Relaxed structures: B2SbAs

One point defect at a time was put into B2SbAs: B vacancy; As-on-B antisite; As vacancy. The perfect cell has 32 atoms. Its lattice was held, and the atoms relaxed.

A neutral B vacancy in B2SbAs (P-4m2), 32-atom cell, relaxed in PBEsol (GPAW):
{"group": "Fmm2", "cell": {"a": 14.117, "b": 14.117, "c": 10.025}, "sites": [["As", "8c", 0, 0.1247, 0.6225], ["As", "8c", 0, 0.1273, 0.1239], ["As", "16e", 0.2486, 0.125, 0.1262], ["B", "4a", 0, 0, 0.5091], ["B", "8b", 0.25, 0.25, 0.011], ["B", "8c", 0, 0.2489, 0.5111], ["B", "8d", 0.2419, 0, 0.0111], ["B", "16e", 0.1238, 0.1247, 0.7385], ["B", "16e", 0.1243, 0.1265, 0.2406], ["Sb", "8d", 0.1101, 0, 0.8741], ["Sb", "8d", 0.1284, 0, 0.3734], ["Sb", "16e", 0.1248, 0.249, 0.8763]]}

A neutral As-on-B antisite in B2SbAs (P-4m2), 32-atom cell, relaxed in PBEsol (GPAW):
{"group": "Fmm2", "cell": {"a": 14.117, "b": 14.117, "c": 10.025}, "sites": [["As", "4a", 0, 0, 0.0258], ["As", "8c", 0, 0.1209, 0.6229], ["As", "8c", 0, 0.1547, 0.1455], ["As", "16e", 0.2499, 0.1256, 0.1227], ["B", "4a", 0, 0, 0.5086], ["B", "8b", 0.25, 0.25, 0.0109], ["B", "8c", 0, 0.2409, 0.508], ["B", "8d", 0.2475, 0, 0.5082], ["B", "16e", 0.1254, 0.1267, 0.7361], ["B", "16e", 0.1274, 0.1282, 0.2421], ["Sb", "8d", 0.1227, 0, 0.3712], ["Sb", "8d", 0.1368, 0, 0.8601], ["Sb", "16e", 0.1262, 0.2486, 0.877]]}

A neutral As vacancy in B2SbAs (P-4m2), 32-atom cell, spin-polarized, relaxed in PBEsol (GPAW):
{"group": "I-42m", "cell": {"a": 9.983, "c": 10.025}, "sites": [["As", "2b", 0, 0, 0.5], ["As", "4c", 0, 0.5, 0], ["As", "8i", 0.246, 0.246, 0.5011], ["B", "8i", 0.1222, 0.1222, 0.3831], ["B", "8i", 0.1401, 0.1401, 0.8785], ["B", "16j", 0.123, 0.3738, 0.6149], ["Sb", "16j", 0.0012, 0.2492, 0.2463]]}
